Relaxed structures: In4AlAs2Sb3

In In4AlAs2Sb3, every As atom was replaced by N or P. Each began in the structure of In4AlAs2Sb3, and the atoms and the lattice relaxed within its symmetry.

In4AlP2Sb3 (R3m), held on the lattice of In4AlAs2Sb3, relaxed in PBE:
{"group": "R3m", "cell": {"a": 4.51, "c": 55.226}, "sites": [["Al", "3a", 0, 0, 0.9999], ["In", "3a", 0, 0, 0.2031], ["In", "3a", 0, 0, 0.4026], ["In", "3a", 0, 0, 0.5977], ["In", "3a", 0, 0, 0.797], ["P", "3a", 0, 0, 0.2503], ["P", "3a", 0, 0, 0.4497], ["Sb", "3a", 0, 0, 0.0491], ["Sb", "3a", 0, 0, 0.6507], ["Sb", "3a", 0, 0, 0.8497]]}
